Computed properties of Sn4S5TeSe2 (Cm)

This crystal was built from Sn4S5Se3 (Cm; itself made from SnS2 by substitution) by replacing 33.3% of the Se by Te in an ordered pattern.

How was it computed?
Structure relaxed by PBEsol in the program VASP. Also run on that structure: the hybrid HSE06@PBE (GPAW). Relaxed separately: the machine-learned potential SevenNet-l3i5.

Computing times, on virtual CPUs of a shared server
Method | k-points | One run
PBEsol (VASP) | 5×5×5 | not given
HSE06@PBE (GPAW) | 3×3×3 | 5.5 min on 4 CPUs
SevenNet-l3i5 | n/a | under 1 s on 1 CPU
One run is the wall time to compute the 12-atom cell from scratch, at fixed geometry with those k-points, plus any analysis of its bands, orbitals and charges, which differs between methods.

Spin-orbit coupling is left out of the properties listed below, though the crystal holds Te. The formation energy's elemental references include the S8 molecule.

Where are the atoms?
The crystal is monoclinic (Cm). Its primitive cell in fractional coordinates:
a, b, c = 7.443, 7.443, 7.404 Å; α, β, γ = 118.5°, 118.5°, 62.17°
S 0.1452 0.6153 0.3847
S 0.618 0.618 0.8604
S 0.6153 0.1452 0.3847
S 0.6048 0.1333 0.8729
S 0.1333 0.6048 0.8729
Te 0.647 0.647 0.3617
Se 0.1186 0.1186 0.8832
Se 0.1192 0.1192 0.3675
Sn 0.3739 0.3739 0.6271
Sn 0.875 0.3748 0.6293
Sn 0.3748 0.3748 0.1265
Sn 0.3748 0.875 0.6293

What is known of its stability?
At 0 K, SevenNet-l3i5 finds no imaginary vibration at the zone centre. Its PBEsol energy of mixing from Sn4S5Se3 and Sn4S5Te3 in the Cm structure is +8 meV/atom.

What does the calculation predict?
Band gap (eV): PBEsol gives 0.08, HSE06@PBE gives 0.52
Formation energy (eV/atom): PBEsol gives −0.349, SevenNet-l3i5 gives −0.316
Volume per atom (Å³): PBEsol gives 25.10, SevenNet-l3i5 gives 26.72
Bulk modulus (GPa): SevenNet-l3i5 gives 30

The PBEsol gap is so narrow that the bands may be crossed or inverted.